Computed properties of HfNbMn2 (Fm-3m)

The starting structure is a calculated one from the Alexandria database (agm002161851).

PBEsol: plane-wave DFT (our DFT code), gave the structure
SevenNet-0: machine-learned potential, relaxed for itself
r2SCAN: meta-GGA DFT (VASP), at the PBEsol geometry
mBEEF: meta-GGA DFT (VASP), at the PBEsol geometry

Computing times, on virtual CPUs of a shared AMD EPYC server
Method | k-points | One run
PBEsol (our DFT code) | 10×10×10 | 28 s on 1 CPU
r2SCAN (VASP) | 10×10×10 | not given
mBEEF (VASP) | 10×10×10 | not given
SevenNet-0 | n/a | under 1 s on 1 CPU
PBEsol+DMFT (w2dynamics) | 10×10×10 | not given
One run is the wall time to compute the 4-atom cell from scratch, at fixed geometry with those k-points, plus any analysis of its bands, orbitals and charges, which differs between methods. DMFT's k-points and times are for primitive cells, which can have fewer atoms, and one run covers its bands and all the iterations of its loop.

The formation energy's elemental references include antiferromagnetic fcc Mn. mBEEF is a meta-GGA that was fitted to molecules, solids and adsorption together. The density of states is a broadened average over interpolated bands, and can be 20% or more from the value at the Fermi level itself. The spins were started parallel, and another order may lie lower.

Property | PBEsol | SevenNet-0 | r2SCAN | mBEEF
Formation energy (eV/atom) | −0.157 | −0.149 | n/a | n/a
Spin moment per atom (μB) | 0.10 | n/a | 0.13 | 0.07
Volume per atom (Å³) | 14.46 | 14.99 | n/a | n/a
Bulk modulus (GPa) | 206 | 190 | n/a | n/a
Density of states at E_F (states/eV per atom) | 0.83 | n/a | 0.61 | 0.68
Shear modulus (GPa) | 78 | 17 | n/a | n/a

It has no band gap in PBEsol, and the states at the Fermi level are mainly Mn d. The hybrid HSE06 in our DFT code has no result, as its electronic state failed the program's own checks. The hybrid HISS in our DFT code has no result, as its electronic state failed the program's own checks. Dynamical mean-field theory (PBEsol+DMFT in w2dynamics; U = 6 eV and J = 0.76 eV on Mn d; U = 3 eV and J = 0.48 eV on Nb d) describes the paramagnet at 600 K. Such results depend on U and J. The paramagnet is a Fermi liquid. It has a mass enhancement of 1.4 and no large unscreened d moment.

At 0 K, PBEsol finds no imaginary vibration at the zone centre.

The crystal is cubic (Fm-3m). Its primitive cell in extended XYZ format, in Å:
4
Lattice="0 3.0697 3.0697 3.0697 0 3.0697 3.0697 3.0697 0" pbc="T T T"
Mn 1.535 1.535 1.535
Mn 4.605 4.605 4.605
Nb 3.07 3.07 3.07
Hf 0 0 0